Relaxed structures: CoPt5Ni4

Films of CoPt5Ni4 with (110) faces were cut to different thicknesses. Each has the bulk's composition, and bare surfaces. The in-plane lattice was held at the bulk's, and all atoms relaxed.

CoPt5Ni4 (P4/mmm), spin-polarized, relaxed in r2SCAN:
{"group": "P4/mmm", "cell": {"a": 2.702, "c": 18.035}, "sites": [["Co", "1d", 0.5, 0.5, 0.5], ["Ni", "2h", 0.5, 0.5, 0.0996], ["Ni", "2h", 0.5, 0.5, 0.298], ["Pt", "1a", 0, 0, 0], ["Pt", "2g", 0, 0, 0.1985], ["Pt", "2g", 0, 0, 0.399]]}

The (110) surface of CoPt5Ni4 (P4/mmm), 3.8 Å film, spin-polarized, relaxed in PBEsol:
20
Lattice="17.9892 0 0 0 3.7829 0 0 0 14.8915" pbc="T T F"
Pt 0 1.891 6.513
Pt 3.565 1.891 6.517
Pt 7.154 1.891 6.522
Pt 10.835 1.891 6.522
Pt 14.424 1.891 6.517
Ni 1.779 0 6.602
Ni 5.348 0 6.606
Ni 12.641 0 6.606
Ni 16.21 0 6.602
Co 8.995 0 6.683
Co 8.995 1.891 8.208
Ni 1.779 1.891 8.289
Ni 5.348 1.891 8.285
Ni 12.641 1.891 8.285
Ni 16.21 1.891 8.289
Pt 0 0 8.379
Pt 3.565 0 8.375
Pt 7.154 0 8.369
Pt 10.835 0 8.369
Pt 14.424 0 8.375

The (110) surface of CoPt5Ni4 (P4/mmm), 3.8 Å film, spin-polarized, relaxed in r2SCAN:
20
Lattice="18.035 0 0 0 3.8212 0 0 0 14.8915" pbc="T T F"
Co 9.018 0 6.525
Pt 0 1.911 6.504
Pt 3.566 1.911 6.519
Pt 7.258 1.911 6.502
Pt 10.777 1.911 6.502
Pt 14.469 1.911 6.519
Ni 1.797 0 6.562
Ni 5.383 0 6.626
Ni 12.652 0 6.626
Ni 16.238 0 6.562
Ni 1.797 1.911 8.33
Ni 5.383 1.911 8.266
Ni 12.652 1.911 8.266
Ni 16.238 1.911 8.33
Pt 0 0 8.388
Pt 3.566 0 8.373
Pt 7.258 0 8.389
Pt 10.777 0 8.389
Pt 14.469 0 8.373
Co 9.018 1.911 8.367

The (110) surface of CoPt5Ni4 (P4/mmm), 5.7 Å film, spin-polarized, relaxed in PBEsol:
30
Lattice="17.9892 0 0 0 3.7829 0 0 0 16.7829" pbc="T T F"
Pt 0 1.891 6.536
Pt 3.591 1.891 6.536
Pt 7.188 1.891 6.53
Pt 10.801 1.891 6.53
Pt 14.398 1.891 6.536
Ni 1.795 0 6.591
Ni 5.386 0 6.594
Co 8.995 0 6.581
Ni 12.603 0 6.594
Ni 16.194 0 6.591
Pt 0 0 8.391
Pt 3.596 0 8.391
Pt 7.214 0 8.391
Pt 10.775 0 8.391
Pt 14.393 0 8.391
Ni 1.795 1.891 8.391
Ni 5.387 1.891 8.391
Co 8.995 1.891 8.391
Ni 12.602 1.891 8.391
Ni 16.194 1.891 8.391
Ni 1.795 0 10.192
Ni 5.386 0 10.189
Co 8.995 0 10.202
Ni 12.603 0 10.189
Ni 16.194 0 10.192
Pt 0 1.891 10.247
Pt 3.591 1.891 10.247
Pt 14.398 1.891 10.247
Pt 7.188 1.891 10.253
Pt 10.801 1.891 10.253

The (110) surface of CoPt5Ni4 (P4/mmm), 5.7 Å film, spin-polarized, relaxed in r2SCAN:
30
Lattice="18.035 0 0 0 3.8212 0 0 0 16.7829" pbc="T T F"
Ni 1.785 0 6.502
Co 9.018 0 6.522
Ni 16.25 0 6.502
Pt 0 1.911 6.515
Pt 3.602 1.911 6.517
Pt 7.185 1.911 6.493
Pt 10.85 1.911 6.493
Pt 14.433 1.911 6.517
Ni 5.394 0 6.558
Ni 12.641 0 6.558
Pt 0 0 8.391
Pt 3.614 0 8.391
Pt 7.236 0 8.391
Pt 10.799 0 8.391
Pt 14.421 0 8.391
Ni 1.798 1.911 8.391
Ni 5.388 1.911 8.391
Co 9.018 1.911 8.391
Ni 12.647 1.911 8.391
Ni 16.237 1.911 8.391
Ni 5.394 0 10.225
Ni 12.641 0 10.225
Ni 1.785 0 10.281
Co 9.018 0 10.261
Ni 16.25 0 10.281
Pt 0 1.911 10.268
Pt 3.602 1.911 10.266
Pt 7.185 1.911 10.29
Pt 10.85 1.911 10.29
Pt 14.433 1.911 10.266

The (110) surface of CoPt5Ni4 (P4/mmm), 7.6 Å film, spin-polarized, relaxed in PBEsol:
40
Lattice="17.9892 0 0 0 3.7829 0 0 0 18.6744" pbc="T T F"
Pt 0 1.891 6.52
Pt 3.584 1.891 6.524
Pt 7.15 1.891 6.531
Pt 10.839 1.891 6.531
Pt 14.405 1.891 6.524
Ni 1.79 0 6.595
Ni 5.366 0 6.616
Co 8.995 0 6.625
Ni 12.623 0 6.616
Ni 16.199 0 6.595
Co 8.995 1.891 8.281
Pt 0 0 8.4
Pt 3.577 0 8.4
Pt 7.207 0 8.407
Pt 10.782 0 8.407
Pt 14.412 0 8.4
Ni 1.789 1.891 8.371
Ni 5.373 1.891 8.391
Ni 12.616 1.891 8.391
Ni 16.2 1.891 8.371
Ni 1.789 0 10.303
Ni 5.373 0 10.284
Ni 12.616 0 10.284
Ni 16.2 0 10.303
Pt 0 1.891 10.275
Pt 3.577 1.891 10.275
Pt 7.207 1.891 10.268
Pt 10.782 1.891 10.268
Pt 14.412 1.891 10.275
Co 8.995 0 10.393
Co 8.995 1.891 12.05
Pt 7.15 0 12.143
Pt 10.839 0 12.143
Ni 1.79 1.891 12.079
Ni 5.366 1.891 12.058
Ni 12.623 1.891 12.058
Ni 16.199 1.891 12.079
Pt 0 0 12.155
Pt 3.584 0 12.151
Pt 14.405 0 12.151

The (110) surface of CoPt5Ni4 (P4/mmm), 7.6 Å film, spin-polarized, relaxed in r2SCAN (doubtful):
40
Lattice="18.035 0 0 0 3.8212 0 0 0 18.6744" pbc="T T F"
Ni 5.375 0 6.546
Co 9.018 0 6.548
Ni 12.66 0 6.546
Pt 0 1.911 6.502
Pt 3.601 1.911 6.492
Pt 7.22 1.911 6.486
Pt 10.816 1.911 6.486
Pt 14.434 1.911 6.492
Ni 1.787 0 6.561
Ni 16.248 0 6.561
Ni 1.793 1.911 8.346
Ni 5.38 1.911 8.324
Ni 12.655 1.911 8.324
Ni 16.242 1.911 8.346
Pt 0 0 8.38
Pt 3.597 0 8.383
Pt 7.19 0 8.395
Pt 10.845 0 8.395
Pt 14.438 0 8.383
Co 9.018 1.911 8.351
Ni 1.793 0 10.329
Co 9.018 0 10.324
Ni 16.242 0 10.329
Pt 0 1.911 10.295
Pt 3.597 1.911 10.292
Pt 7.19 1.911 10.279
Pt 10.845 1.911 10.279
Pt 14.438 1.911 10.292
Ni 5.38 0 10.351
Ni 12.655 0 10.351
Ni 1.787 1.911 12.113
Ni 5.375 1.911 12.128
Co 9.018 1.911 12.126
Ni 12.66 1.911 12.128
Ni 16.248 1.911 12.113
Pt 0 0 12.172
Pt 3.601 0 12.182
Pt 7.22 0 12.188
Pt 10.816 0 12.188
Pt 14.434 0 12.182
